Relaxed structures: HfSi4C5

In HfSi4C5, every Hf atom was replaced by Ti, V, Zr or Nb. Each began in the structure of HfSi4C5, and the atoms and the lattice relaxed within its symmetry.

HfSi4C5 (R3m), unstable to distortion according to a learned potential, relaxed in r2SCAN (VASP):
{"group": "R3m", "cell": {"a": 3.168, "c": 39.352}, "sites": [["C", "3a", 0, 0, 0.0063], ["C", "3a", 0, 0, 0.1334], ["C", "3a", 0, 0, 0.4033], ["C", "3a", 0, 0, 0.5928], ["C", "3a", 0, 0, 0.8637], ["Hf", "3a", 0, 0, 0.9498], ["Si", "3a", 0, 0, 0.085], ["Si", "3a", 0, 0, 0.3547], ["Si", "3a", 0, 0, 0.5458], ["Si", "3a", 0, 0, 0.8153]]}

HfSi4C5 (R3m), unstable to distortion according to a learned potential, relaxed in PBEsol (VASP):
{"group": "R3m", "cell": {"a": 3.165, "c": 39.338}, "sites": [["C", "3a", 0, 0, 0.0063], ["C", "3a", 0, 0, 0.1334], ["C", "3a", 0, 0, 0.4033], ["C", "3a", 0, 0, 0.5928], ["C", "3a", 0, 0, 0.8637], ["Hf", "3a", 0, 0, 0.95], ["Si", "3a", 0, 0, 0.0849], ["Si", "3a", 0, 0, 0.3546], ["Si", "3a", 0, 0, 0.5457], ["Si", "3a", 0, 0, 0.8153]]}

TiSi4C5 (R3m), relaxed in r2SCAN (VASP):
{"group": "R3m", "cell": {"a": 3.125, "c": 38.578}, "sites": [["C", "3a", 0, 0, 0.1349], ["C", "3a", 0, 0, 0.404], ["C", "3a", 0, 0, 0.5981], ["C", "3a", 0, 0, 0.8666], ["C", "3a", 0, 0, 0.9963], ["Si", "3a", 0, 0, 0.1841], ["Si", "3a", 0, 0, 0.4522], ["Si", "3a", 0, 0, 0.6477], ["Si", "3a", 0, 0, 0.9158], ["Ti", "3a", 0, 0, 0.0503]]}

TiSi4C5 (R3m), relaxed in PBEsol (VASP):
{"group": "R3m", "cell": {"a": 3.124, "c": 38.516}, "sites": [["C", "3a", 0, 0, 0.1347], ["C", "3a", 0, 0, 0.4037], ["C", "3a", 0, 0, 0.5982], ["C", "3a", 0, 0, 0.8666], ["C", "3a", 0, 0, 0.9965], ["Si", "3a", 0, 0, 0.1841], ["Si", "3a", 0, 0, 0.452], ["Si", "3a", 0, 0, 0.648], ["Si", "3a", 0, 0, 0.916], ["Ti", "3a", 0, 0, 0.0502]]}

VSi4C5 (R3m), spin-polarized, relaxed in r2SCAN (VASP):
{"group": "R3m", "cell": {"a": 3.094, "c": 38.465}, "sites": [["C", "3a", 0, 0, 0.0029], ["C", "3a", 0, 0, 0.1333], ["C", "3a", 0, 0, 0.4015], ["C", "3a", 0, 0, 0.597], ["C", "3a", 0, 0, 0.8654], ["Si", "3a", 0, 0, 0.0839], ["Si", "3a", 0, 0, 0.3517], ["Si", "3a", 0, 0, 0.5482], ["Si", "3a", 0, 0, 0.8159], ["V", "3a", 0, 0, 0.9503]]}

VSi4C5 (R3m), spin-polarized, relaxed in PBEsol (VASP):
{"group": "R3m", "cell": {"a": 3.091, "c": 38.408}, "sites": [["C", "3a", 0, 0, 0.0025], ["C", "3a", 0, 0, 0.1333], ["C", "3a", 0, 0, 0.4013], ["C", "3a", 0, 0, 0.5974], ["C", "3a", 0, 0, 0.8655], ["Si", "3a", 0, 0, 0.0838], ["Si", "3a", 0, 0, 0.3514], ["Si", "3a", 0, 0, 0.5485], ["Si", "3a", 0, 0, 0.8159], ["V", "3a", 0, 0, 0.9505]]}

ZrSi4C5 (R3m), unstable to distortion according to a learned potential, relaxed in r2SCAN (VASP):
{"group": "R3m", "cell": {"a": 3.17, "c": 39.588}, "sites": [["C", "3a", 0, 0, 0.0071], ["C", "3a", 0, 0, 0.1333], ["C", "3a", 0, 0, 0.4037], ["C", "3a", 0, 0, 0.5919], ["C", "3a", 0, 0, 0.8632], ["Si", "3a", 0, 0, 0.0852], ["Si", "3a", 0, 0, 0.3552], ["Si", "3a", 0, 0, 0.5452], ["Si", "3a", 0, 0, 0.8151], ["Zr", "3a", 0, 0, 0.95]]}

ZrSi4C5 (R3m), unstable to distortion according to a learned potential, relaxed in PBEsol (VASP):
{"group": "R3m", "cell": {"a": 3.166, "c": 39.539}, "sites": [["C", "3a", 0, 0, 0.007], ["C", "3a", 0, 0, 0.1333], ["C", "3a", 0, 0, 0.4036], ["C", "3a", 0, 0, 0.5921], ["C", "3a", 0, 0, 0.8633], ["Si", "3a", 0, 0, 0.0851], ["Si", "3a", 0, 0, 0.3551], ["Si", "3a", 0, 0, 0.5452], ["Si", "3a", 0, 0, 0.8151], ["Zr", "3a", 0, 0, 0.9502]]}

NbSi4C5 (R3m), relaxed in r2SCAN (VASP):
{"group": "R3m", "cell": {"a": 3.131, "c": 39.346}, "sites": [["C", "3a", 0, 0, 0.1363], ["C", "3a", 0, 0, 0.4065], ["C", "3a", 0, 0, 0.597], ["C", "3a", 0, 0, 0.8668], ["C", "3a", 0, 0, 0.994], ["Nb", "3a", 0, 0, 0.0492], ["Si", "3a", 0, 0, 0.1849], ["Si", "3a", 0, 0, 0.4541], ["Si", "3a", 0, 0, 0.6459], ["Si", "3a", 0, 0, 0.9153]]}

NbSi4C5 (R3m), relaxed in PBEsol (VASP):
{"group": "R3m", "cell": {"a": 3.126, "c": 39.316}, "sites": [["C", "3a", 0, 0, 0.1363], ["C", "3a", 0, 0, 0.4063], ["C", "3a", 0, 0, 0.5971], ["C", "3a", 0, 0, 0.8668], ["C", "3a", 0, 0, 0.9942], ["Nb", "3a", 0, 0, 0.049], ["Si", "3a", 0, 0, 0.1849], ["Si", "3a", 0, 0, 0.4541], ["Si", "3a", 0, 0, 0.646], ["Si", "3a", 0, 0, 0.9154]]}

VSi4C5 (R3m), held on the lattice of HfSi4C5, spin-polarized, relaxed in r2SCAN (VASP):
{"group": "R3m", "cell": {"a": 3.168, "c": 39.352}, "sites": [["C", "3a", 0, 0, 0.1346], ["C", "3a", 0, 0, 0.403], ["C", "3a", 0, 0, 0.5985], ["C", "3a", 0, 0, 0.8666], ["C", "3a", 0, 0, 0.9972], ["Si", "3a", 0, 0, 0.1841], ["Si", "3a", 0, 0, 0.4518], ["Si", "3a", 0, 0, 0.6483], ["Si", "3a", 0, 0, 0.916], ["V", "3a", 0, 0, 0.0499]]}

VSi4C5 (R3m), held on the lattice of HfSi4C5, spin-polarized, relaxed in PBEsol (VASP):
{"group": "R3m", "cell": {"a": 3.165, "c": 39.337}, "sites": [["C", "3a", 0, 0, 0.1345], ["C", "3a", 0, 0, 0.4026], ["C", "3a", 0, 0, 0.5987], ["C", "3a", 0, 0, 0.8667], ["C", "3a", 0, 0, 0.9975], ["Si", "3a", 0, 0, 0.184], ["Si", "3a", 0, 0, 0.4515], ["Si", "3a", 0, 0, 0.6486], ["Si", "3a", 0, 0, 0.9162], ["V", "3a", 0, 0, 0.0497]]}
